Relaxed structures: NbAu5

A uniaxial stress strained NbAu5 along [001]. Positive strain is tensile. The atoms and the rest of the lattice relaxed, so that the only stress is the imposed one.

NbAu5 (Cmmm), relaxed in optB88-vdW (VASP):
{"group": "Cmmm", "cell": {"a": 4.419, "b": 12.086, "c": 4.054}, "sites": [["Au", "2c", 0, 0.5, 0.5], ["Au", "4i", 0, 0.3371, 0], ["Au", "4j", 0, 0.1634, 0.5], ["Nb", "2a", 0, 0, 0]]}

NbAu5 (Cmmm), relaxed in r2SCAN+D3(BJ) (our DFT code):
{"group": "Cmmm", "cell": {"a": 4.351, "b": 12.016, "c": 3.978}, "sites": [["Au", "2c", 0, 0.5, 0.5], ["Au", "4i", 0, 0.3364, 0], ["Au", "4j", 0, 0.164, 0.5], ["Nb", "2a", 0, 0, 0]]}

NbAu5 (Cmmm), relaxed in TM (VASP):
{"group": "Cmmm", "cell": {"a": 4.282, "b": 12.123, "c": 3.983}, "sites": [["Au", "2c", 0, 0.5, 0.5], ["Au", "4i", 0, 0.3361, 0], ["Au", "4j", 0, 0.1647, 0.5], ["Nb", "2a", 0, 0, 0]]}

NbAu5 (Cmmm), -0.8% uniaxial strain along [001], relaxed in r2SCAN (our DFT code):
{"group": "Cmmm", "cell": {"a": 4.387, "b": 12.132, "c": 3.974}, "sites": [["Au", "2c", 0, 0.5, 0.5], ["Au", "4i", 0, 0.3367, 0], ["Au", "4j", 0, 0.1638, 0.5], ["Nb", "2a", 0, 0, 0]]}

NbAu5 (Cmmm), -0.8% uniaxial strain along [001], relaxed in PBEsol (our DFT code):
{"group": "Cmmm", "cell": {"a": 4.3, "b": 12.12, "c": 3.944}, "sites": [["Au", "2c", 0, 0.5, 0.5], ["Au", "4i", 0, 0.3367, 0], ["Au", "4j", 0, 0.1644, 0.5], ["Nb", "2a", 0, 0, 0]]}

NbAu5 (Cmmm), -0.8% uniaxial strain along [001], relaxed in r2SCAN+D3(BJ) (our DFT code):
{"group": "Cmmm", "cell": {"a": 4.355, "b": 12.094, "c": 3.946}, "sites": [["Au", "2c", 0, 0.5, 0.5], ["Au", "4i", 0, 0.3364, 0], ["Au", "4j", 0, 0.1641, 0.5], ["Nb", "2a", 0, 0, 0]]}

NbAu5 (Cmmm), -1.6% uniaxial strain along [001], relaxed in r2SCAN (our DFT code):
{"group": "Cmmm", "cell": {"a": 4.391, "b": 12.211, "c": 3.942}, "sites": [["Au", "2c", 0, 0.5, 0.5], ["Au", "4i", 0, 0.3367, 0], ["Au", "4j", 0, 0.1638, 0.5], ["Nb", "2a", 0, 0, 0]]}

NbAu5 (Cmmm), -1.6% uniaxial strain along [001], relaxed in PBEsol (our DFT code):
{"group": "Cmmm", "cell": {"a": 4.309, "b": 12.187, "c": 3.912}, "sites": [["Au", "2c", 0, 0.5, 0.5], ["Au", "4i", 0, 0.3368, 0], ["Au", "4j", 0, 0.1645, 0.5], ["Nb", "2a", 0, 0, 0]]}

NbAu5 (Cmmm), -1.6% uniaxial strain along [001], relaxed in r2SCAN+D3(BJ) (our DFT code):
{"group": "Cmmm", "cell": {"a": 4.361, "b": 12.167, "c": 3.914}, "sites": [["Au", "2c", 0, 0.5, 0.5], ["Au", "4i", 0, 0.3364, 0], ["Au", "4j", 0, 0.1641, 0.5], ["Nb", "2a", 0, 0, 0]]}

NbAu5 (Cmmm), -2.4% uniaxial strain along [001], relaxed in r2SCAN (our DFT code):
{"group": "Cmmm", "cell": {"a": 4.398, "b": 12.284, "c": 3.91}, "sites": [["Au", "2c", 0, 0.5, 0.5], ["Au", "4i", 0, 0.3367, 0], ["Au", "4j", 0, 0.1639, 0.5], ["Nb", "2a", 0, 0, 0]]}

NbAu5 (Cmmm), -2.4% uniaxial strain along [001], relaxed in PBEsol (our DFT code):
{"group": "Cmmm", "cell": {"a": 4.319, "b": 12.252, "c": 3.88}, "sites": [["Au", "2c", 0, 0.5, 0.5], ["Au", "4i", 0, 0.3368, 0], ["Au", "4j", 0, 0.1646, 0.5], ["Nb", "2a", 0, 0, 0]]}

NbAu5 (Cmmm), -2.4% uniaxial strain along [001], relaxed in optB88-vdW (VASP):
{"group": "Cmmm", "cell": {"a": 4.43, "b": 12.333, "c": 3.957}, "sites": [["Au", "2c", 0, 0.5, 0.5], ["Au", "4i", 0, 0.3371, 0], ["Au", "4j", 0, 0.1636, 0.5], ["Nb", "2a", 0, 0, 0]]}

NbAu5 (Cmmm), -2.4% uniaxial strain along [001], relaxed in r2SCAN+D3(BJ) (our DFT code):
{"group": "Cmmm", "cell": {"a": 4.37, "b": 12.235, "c": 3.882}, "sites": [["Au", "2c", 0, 0.5, 0.5], ["Au", "4i", 0, 0.3364, 0], ["Au", "4j", 0, 0.1642, 0.5], ["Nb", "2a", 0, 0, 0]]}

NbAu5 (Cmmm), -2.4% uniaxial strain along [001], relaxed in TM (VASP):
{"group": "Cmmm", "cell": {"a": 4.31, "b": 12.319, "c": 3.887}, "sites": [["Au", "2c", 0, 0.5, 0.5], ["Au", "4i", 0, 0.3363, 0], ["Au", "4j", 0, 0.165, 0.5], ["Nb", "2a", 0, 0, 0]]}

NbAu5 (Cmmm), -2.4% uniaxial strain along [001], relaxed in HSE06 (our DFT code):
{"group": "Cmmm", "cell": {"a": 4.372, "b": 12.437, "c": 3.869}, "sites": [["Au", "2c", 0, 0.5, 0.5], ["Au", "4i", 0, 0.3362, 0], ["Au", "4j", 0, 0.1632, 0.5], ["Nb", "2a", 0, 0, 0]]}

NbAu5 (Cmmm), -2.4% uniaxial strain along [001], other dimensions held, relaxed in r2SCAN (our DFT code):
{"group": "Cmmm", "cell": {"a": 4.386, "b": 12.046, "c": 3.91}, "sites": [["Au", "2c", 0, 0.5, 0.5], ["Au", "4i", 0, 0.3363, 0], ["Au", "4j", 0, 0.1643, 0.5], ["Nb", "2a", 0, 0, 0]]}

NbAu5 (Cmmm), -2.4% uniaxial strain along [001], other dimensions held, relaxed in PBEsol (our DFT code):
{"group": "Cmmm", "cell": {"a": 4.294, "b": 12.048, "c": 3.88}, "sites": [["Au", "2c", 0, 0.5, 0.5], ["Au", "4i", 0, 0.3364, 0], ["Au", "4j", 0, 0.1649, 0.5], ["Nb", "2a", 0, 0, 0]]}

NbAu5 (Cmmm), -2.4% uniaxial strain along [001], other dimensions held, relaxed in r2SCAN+D3(BJ) (our DFT code):
{"group": "Cmmm", "cell": {"a": 4.351, "b": 12.015, "c": 3.882}, "sites": [["Au", "2c", 0, 0.5, 0.5], ["Au", "4i", 0, 0.3361, 0], ["Au", "4j", 0, 0.1646, 0.5], ["Nb", "2a", 0, 0, 0]]}
